Mn3AsC (Pm-3m)

This crystal was built from Mn3GeC (Pm-3m) by replacing Ge by As.

Structure relaxed by PBE in the program VASP. Also run on that structure: all-electron LDA (VWN) (FLEUR). Relaxed separately: the machine-learned potential MACE-MPA-0.

Computing times, on virtual CPUs of a shared server
Method | k-points | One run
PBE (VASP) | 9×9×9 | not given
LDA (VWN) (FLEUR) | 9×9×9 | 7.3 min on 2 CPUs
revTPSS (VASP) | 9×9×9 | not given
MACE-MPA-0 | n/a | under 1 s on 1 CPU
One run is the wall time to compute the 5-atom cell from scratch, at fixed geometry with those k-points, plus any analysis of its bands, orbitals and charges, which differs between methods.

A machine-learned potential finds that this structure, once disturbed, distorts and gains at least 126 meV per atom. The density of states is a broadened average over interpolated bands, and can be 20% or more from the value at the Fermi level itself. The formation energy's elemental references include diamond-cubic C and antiferromagnetic fcc Mn. Bulk Mn3AsC was computed with parallel spins. At its relaxed geometry under PBE, one antiparallel start ends about 30 meV per magnetic atom lower, so the moment, gap and stability given are not the ground state's.

Property | PBE | MACE-MPA-0 | LDA (VWN)
Formation energy (eV/atom) | 0.014 | −0.046 | n/a
Spin moment per atom (μB) | 0.59 | n/a | 0.53
Volume per atom (Å³) | 11.04 | 12.08 | n/a
Bulk modulus (GPa) | n/a | 76 | n/a
Density of states at E_F (states/eV per atom) | 0.86 | n/a | 0.99

It has no band gap in PBE, and the states at the Fermi level are mainly Mn d. In GPAW, PBE gives a formation energy of 0.062 eV/atom.

At 0 K, MACE-MPA-0 finds it unstable, with imaginary vibration in a supercell of 40 atoms (down to 115i cm⁻¹).

The crystal is cubic (Pm-3m). Its primitive cell in extended XYZ format, in Å:
5
Lattice="3.8073 0 0 0 3.8073 0 0 0 3.8073" pbc="T T T"
C 1.904 1.904 1.904
Mn 1.904 0 1.904
Mn 0 1.904 1.904
Mn 1.904 1.904 0
As 0 0 0